Relaxed structures: Sr4Cr3O10

The amount of N in Sr4Cr3O10 was varied, by putting it in place of one O atom (site 2 of 4) in cells of 34 and 17 atoms. In each cell the atoms and the lattice relaxed.

N substituting for O (site 2 of 4) in Sr4Cr3O10 (I4/mmm), 5% N, spin-polarized, not the ground state, relaxed in r2SCAN:
34
Lattice="-3.8193 3.8193 0 -3.8156 -3.8156 0 1.9078 1.9078 13.9232" pbc="T T T"
Cr 0 0 0.254
Sr -1.908 -1.908 1.907
O -3.817 0.002 1.867
N 0 0 1.873
Sr -1.91 1.91 1.909
O -3.816 -1.91 3.822
O -5.729 0.003 3.822
O -1.905 0.001 3.822
O -3.819 1.914 3.822
Cr -3.817 0.002 3.871
Cr 0 0 3.911
Sr -1.908 -1.908 5.636
Sr -1.91 1.91 5.632
O -3.817 0.002 5.786
O 0 0 5.808
O -1.908 -1.908 8.139
O -1.91 1.91 8.109
Sr -3.817 0.002 8.295
Sr 0 0 8.305
Cr -1.91 1.91 10.034
Cr -1.908 -1.908 10.101
O -1.912 0.015 10.067
O -3.804 1.908 10.067
O -0.015 1.912 10.067
O -1.908 3.804 10.067
O -1.908 -1.908 11.878
Sr -3.817 0.002 12.053
Sr 0 0 12.058
O -1.91 1.91 12.052
O -1.906 -0.022 13.898
O -3.842 1.914 13.898
Cr -1.91 1.91 13.913
O 0.022 1.906 13.898
O -1.914 3.842 13.898

N substituting for O (site 2 of 4) in Sr4Cr3O10 (I4/mmm), 5% N, spin-polarized, not the ground state, relaxed in PBEsol:
34
Lattice="-3.7878 3.7878 0 -3.7878 -3.7878 0 1.8939 1.8939 13.7999" pbc="T T T"
Cr -3.788 0 -0.001
Cr 0 0 0.222
Sr -1.894 -1.894 1.906
O -3.788 0 1.879
N 0 0 1.87
Sr -1.894 1.894 1.904
O -3.789 -1.892 3.791
O -5.68 -0.001 3.791
Cr -3.788 0 3.838
O -1.895 0.001 3.791
Cr 0 0 3.843
O -3.787 1.892 3.791
Sr -1.894 -1.894 5.582
Sr -1.894 1.894 5.573
O -3.788 0 5.731
O 0 0 5.739
O -1.894 -1.894 8.033
O -1.894 1.894 8.042
Sr -3.788 0 8.227
Sr 0 0 8.228
Cr -1.894 -1.894 10.009
O -1.894 0.004 9.977
O -3.784 1.894 9.977
Cr -1.894 1.894 9.951
O -0.004 1.894 9.977
O -1.894 3.784 9.977
O -1.894 -1.894 11.833
Sr -3.788 0 11.93
Sr 0 0 11.93
O -1.894 1.894 11.913
O -1.894 -0.015 13.786
O -3.802 1.894 13.786
O 0.015 1.894 13.786
O -1.894 3.802 13.786

N substituting for O (site 2 of 4) in Sr4Cr3O10 (I4/mmm), 10% N, spin-polarized, not the ground state, relaxed in r2SCAN:
17
Lattice="0 -3.8388 0 -3.8388 0 0 1.9194 -1.9194 -13.8399" pbc="T T T"
Cr -1.919 -1.919 -13.627
N -1.919 -1.919 -12.002
Sr 0 -3.839 -11.929
O -1.919 -3.839 -10.055
O 0 -1.919 -10.055
Cr -1.919 -1.919 -9.965
Sr 0 -3.839 -8.239
O -1.919 -1.919 -8.069
O 0 -3.839 -5.747
Sr -1.919 -1.919 -5.559
O -1.919 -3.839 -3.843
Cr 0 -3.839 -3.808
O 0 -1.919 -3.843
O 0 -3.839 -2.016
Sr -1.919 -1.919 -1.864
O -1.919 -3.839 -0.049
O 0 -1.919 -0.049

N substituting for O (site 2 of 4) in Sr4Cr3O10 (I4/mmm), 10% N, spin-polarized, not the ground state, relaxed in PBEsol:
17
Lattice="0 -3.7932 0 -3.7932 0 0 1.8966 -1.8966 -13.7547" pbc="T T T"
Cr -1.897 -1.897 -13.566
Sr 0 -3.793 -11.852
N -1.897 -1.897 -11.904
O -1.897 -3.793 -9.996
Cr -1.897 -1.897 -9.954
O 0 -1.897 -9.996
Sr 0 -3.793 -8.198
O -1.897 -1.897 -8.058
O 0 -3.793 -5.754
Sr -1.897 -1.897 -5.558
O -1.897 -3.793 -3.81
Cr 0 -3.793 -3.784
O 0 -1.897 -3.81
O 0 -3.793 -1.921
Sr -1.897 -1.897 -1.846
O -1.897 -3.793 -0.016
O 0 -1.897 -0.016
